Crystal record: NbTaCu2Al4 (C2)

This crystal was derived from NbMoCu2Al4 (P-4m2; itself made from NbMoAl6 by substitution) by rearranging the Nb and Mo atoms into a pattern of space group C2, then replacing Mo by Ta.

Structure relaxed by r2SCAN in our DFT code. Relaxed separately: the hybrid HSE06 (our DFT code), the machine-learned potential MACE-MPA-0 and BEEF-vdW (VASP).

Computing times, on virtual CPUs of a shared AMD EPYC server
Method | k-points | One run
r2SCAN (our DFT code) | 6×6×4 | 2.5 min on 4 CPUs
BEEF-vdW (VASP) | 6×6×4 | not given
r2SCAN+SOC (our DFT code) | 6×6×4 | 5.3 min on 8 CPUs
HSE06 (our DFT code) | 6×6×4 | 2.3 min on 16 CPUs
MACE-MPA-0 | n/a | under 1 s on 1 CPU
One run is the wall time to compute the 24-atom cell from scratch, at fixed geometry with those k-points, plus any analysis of its bands, orbitals and charges, which differs between methods.

HSE06 tends to make a metal's bands too wide and its moments too large, so a GGA is often nearer to measurement. BEEF-vdW is a GGA with nonlocal correlation for dispersion forces, fitted with surface chemistry in mind. The density of states is a broadened average over interpolated bands, and can be 20% or more from the value at the Fermi level itself.

Property | r2SCAN | HSE06 | MACE-MPA-0 | BEEF-vdW
Formation energy (eV/atom) | −0.152 | −0.149 | −0.201 | −0.133
Volume per atom (Å³) | 15.02 | 15.21 | 15.34 | 15.42
Bulk modulus (GPa) | n/a | n/a | 151 | n/a
Density of states within 0.4 eV of E_F (states/eV per atom) | 0.65 | 0.51 | n/a | 0.70

It has no band gap in r2SCAN, and the states at the Fermi level are mainly Nb d, Al p and Ta d. It has none in HSE06 either.

At 0 K, MACE-MPA-0 finds no imaginary vibration in a supercell of 48 atoms.

Monoclinic, C2 (No. 5), with a = 5.295 Å, b = 15.894 Å, c = 8.569 Å, β = 90.0°
Al 2a (0, 0.5001, 0), 2a (0, 0.8337, 0), 2a (0, 0.1661, 0), 2b (0, 0.9995, 1/2), 2b (0, 0.3337, 1/2), 2b (0, 0.6668, 1/2), 4c (1/4, 0.0833, 0.250), 4c (0.250, 0.4167, 0.250), 4c (0.250, 0.7500, 0.250)
Cu 4c (0.252, 0.9160, 0.248), 4c (0.248, 0.2494, 0.248), 4c (1/4, 0.5846, 0.250)
Nb 2b (0, 0.5001, 1/2), 2b (0, 0.8332, 1/2), 2a (0, 0, 0)
Ta 2b (0, 0.1667, 1/2), 2a (0, 0.3332, 0), 2a (0, 0.6668, 0)